Crystal record: Li2EuNdSi3 (Cmcm)

The starting structure is that of Li2Nd2Ge3 (Cmcm), with the Nd on one of its sites replaced by Eu, and Ge replaced by Si.

VASP relaxed the atoms and the lattice in PBE+U, with PBE PAW potentials (Li_sv, Si, Nd_3, Eu), a 520 eV cutoff, Gaussian smearing of 0.1 eV, U = 6 eV on Eu f and 4×3×3 k-points along the computed cell's own vectors. The spins are collinear and spin–orbit coupling is left out, so no moment has an orbital part. An atom's moment is the part within a sphere round it, so the atoms' moments needn't add up to the cell's. In a test, a search of spin orders like the one below ended with antiparallel spins for three in four known antiferromagnets, and with parallel ones for seven in eight ferromagnets.

Computing times, on virtual CPUs of a shared Intel Xeon server
Method | k-points | Work | Runs | Total CPU time
PBE+U (VASP) | 4×3×3 | 1 cell of 28 atoms, relaxed | 8 | 27 h
A total includes any relaxation, mostly from another method's geometry, and further runs for band edges, spin states, other properties or references, whose cells and meshes can differ.

The 4f electrons of Nd are frozen in the core, as in Nd³⁺, so no computed moment includes theirs. By Hund's rules the free ion has 3.27 μB, from spin and orbit together, and a crystal's field can lower that. The PBE+U formation energy is against the pure elements, each relaxed by the same method, and has no fitted corrections. In a test on known compounds, such values lay typically 0.05 eV per atom from measured enthalpies, and over 0.18 in one case of ten. It doesn't show whether the crystal is stable against other compounds.

The crystal is orthorhombic (Cmcm). Its 28-atom cell in extended XYZ format, in Å:
28
Lattice="0 0 -6.9527 -8.8728 0 0 -2.2182 9.3814 0" pbc="T T T"
Li -8.873 3.527 -3.895
Li -6.655 5.855 -3.057
Li -8.873 3.527 -6.533
Li -6.655 5.855 -0.419
Li -4.436 3.527 -3.895
Li -2.218 5.855 -3.057
Li -4.436 3.527 -6.533
Li -2.218 5.855 -0.419
Si -8.873 1.061 -0.553
Si -6.655 8.32 -6.399
Si -8.873 1.061 -2.923
Si -6.655 8.32 -4.03
Si -8.873 5.181 -1.738
Si -6.655 4.2 -5.214
Si -4.436 1.061 -0.553
Si -2.218 8.32 -6.399
Si -4.436 1.061 -2.923
Si -2.218 8.32 -4.03
Si -4.436 5.181 -1.738
Si -2.218 4.2 -5.214
Nd -6.655 2.99 -1.738
Nd -8.873 6.391 -5.214
Nd -2.218 2.99 -1.738
Nd -4.436 6.391 -5.214
Eu -8.873 8.353 -1.738
Eu -6.655 1.028 -5.214
Eu -4.436 8.353 -1.738
Eu -2.218 1.028 -5.214

Spin moments in μB, without the 4f electrons of Nd, in the same order of atoms:
PBE+U: 0.00 0.00 0.00 0.00 0.00 0.00 0.00 0.00 0.00 0.00 0.00 0.00 −0.01 0.01 0.00 0.00 0.00 0.00 0.01 −0.01 0.01 −0.01 −0.01 0.01 6.69 −6.69 −6.69 6.69

Property | Method and value
Net spin moment of the 28-atom cell, without the 4f electrons of Nd | PBE+U gives 0.00 μB
Formation energy | PBE+U gives −0.506 eV/atom
Volume | PBE+U gives 20.67 Å³ per atom

In PBE+U the state given has antiparallel spins that cancel, and no gap or one of under 0.1 eV. Its spins started with sizes of 7 μB on Eu. The cell was doubled to hold this order. The crystal was first relaxed from a start with parallel spins, and two other patterns of signs were then tried at that geometry. The lower lay 3 meV per atom of Eu below the first state, so it was relaxed in its turn and is the one given. The first had parallel spins, with a net moment of 27.99 μB for this cell. So small a difference leaves the true order open. The relaxation kept the symmetry of the atoms and their starting spins. Any distortions of under 0.02 Å were then averaged out.